Relaxed structures: NaRuFeP2

The Fe and Ru atoms of NaRuFeP2 were arranged in different patterns on the sites that they share. All patterns used one cell of 15 atoms with 6 of these sites, and the atoms and the lattice relaxed.

NaRuFeP2 (F222), I-4m2 order, relaxed in r2SCAN (VASP):
{"group": "F222", "cell": {"a": 5.517, "b": 5.518, "c": 9.531}, "sites": [["Fe", "4d", 0.25, 0.25, 0.75], ["Na", "4a", 0, 0, 0], ["P", "8g", 0, 0, 0.3691], ["Ru", "4c", 0.25, 0.25, 0.25]]}

NaRuFeP2 (started in F222), I-4m2 order, relaxed in PBEsol (VASP) (doubtful: it relaxed to a cell whose proportions differ from the given one's by over 8%):
{"group": "I-4m2", "cell": {"a": 3.896, "c": 9.442}, "sites": [["Fe", "2c", 0, 0.5, 0.25], ["Na", "2a", 0, 0, 0], ["P", "4e", 0, 0, 0.3703], ["Ru", "2d", 0, 0.5, 0.75]]}

NaRuFeP2 (F222), F222 order, relaxed in PBEsol (VASP) (doubtful: it relaxed to a cell whose proportions differ from the given one's by over 8%):
{"group": "F222", "cell": {"a": 5.505, "b": 9.403, "c": 16.569}, "sites": [["Fe", "4d", 0.25, 0.25, 0.75], ["Fe", "8h", 0.25, 0.25, 0.5833], ["Na", "4b", 0, 0, 0.5], ["Na", "8g", 0, 0, 0.167], ["P", "8f", 0, 0.1297, 0], ["P", "16k", 0.0154, 0.1311, 0.6667], ["Ru", "4c", 0.25, 0.25, 0.25], ["Ru", "8h", 0.25, 0.25, 0.0831]]}

NaRuFeP2 (C2), relaxed in PBEsol (VASP) (doubtful: it relaxed to a cell whose proportions differ from the given one's by over 8%):
{"group": "C2", "cell": {"a": 5.523, "b": 16.523, "c": 5.448, "beta": 120.42}, "sites": [["Fe", "2b", 0, 0.0843, 0.5], ["Fe", "2b", 0, 0.5845, 0.5], ["Fe", "2b", 0, 0.7476, 0.5], ["Na", "2a", 0, 0.0017, 0], ["Na", "2a", 0, 0.3322, 0], ["Na", "2a", 0, 0.666, 0], ["P", "4c", 0.122, 0.8304, 0.2591], ["P", "4c", 0.1305, 0.506, 0.2617], ["P", "4c", 0.1399, 0.1636, 0.2636], ["Ru", "2b", 0, 0.2475, 0.5], ["Ru", "2b", 0, 0.418, 0.5], ["Ru", "2b", 0, 0.9181, 0.5]]}
